Crystal record: WRuCo2 (Pmm2)

This crystal was derived from NbRuCo2 (Pmm2; itself made from NbCo3 by substitution) by replacing Nb by W.

The geometry is from PBEsol (VASP, 450 eV cutoff) under symmetry constraints. Single-point runs followed with r2SCAN (VASP). Values from the machine-learned potential SevenNet-0 follow a separate relaxation.

Computing times, on virtual CPUs of a shared server
Method | k-points | One run
PBEsol (VASP) | 9×9×3 | 1.7 min on 12 CPUs
r2SCAN (VASP) | 9×9×3 | 5.4 min on 6 CPUs
SevenNet-0 | n/a | under 1 s on 1 CPU
One run is the wall time to compute the 12-atom cell from scratch, at fixed geometry with those k-points, plus any analysis of its bands, orbitals and charges, which differs between methods.

The density of states is a broadened average over interpolated bands, and can be 20% or more from the value at the Fermi level itself. The properties listed below are for a state with no moment on Co.

The crystal is orthorhombic (Pmm2). Its primitive cell in extended XYZ format, in Å:
12
Lattice="0 0 -3.6547 3.6485 0 0 0 -10.9276 0" pbc="T T T"
Co 1.824 -0.042 -1.827
Co 1.824 -1.865 0
Co 1.824 -3.651 -1.827
Co 0 -5.401 -1.827
Co 1.824 -5.39 0
Co 0 -9.137 -1.827
W 0 -0.022 0
W 0 -3.679 0
W 0 -7.229 0
Ru 0 -1.852 -1.827
Ru 1.824 -7.218 -1.827
Ru 1.824 -9.152 0

Formation energy (eV/atom): PBEsol gives −0.056, SevenNet-0 gives −0.051
Volume per atom (Å³): PBEsol gives 12.14, SevenNet-0 gives 12.82
Bulk modulus (GPa): SevenNet-0 gives 270
Density of states within 0.4 eV of E_F (states/eV per atom): PBEsol gives 0.87, r2SCAN gives 0.76

It has no band gap in PBEsol, and the states at the Fermi level are mainly Co d and Ru d.

At 0 K, SevenNet-0 finds no imaginary vibration in a supercell of 48 atoms.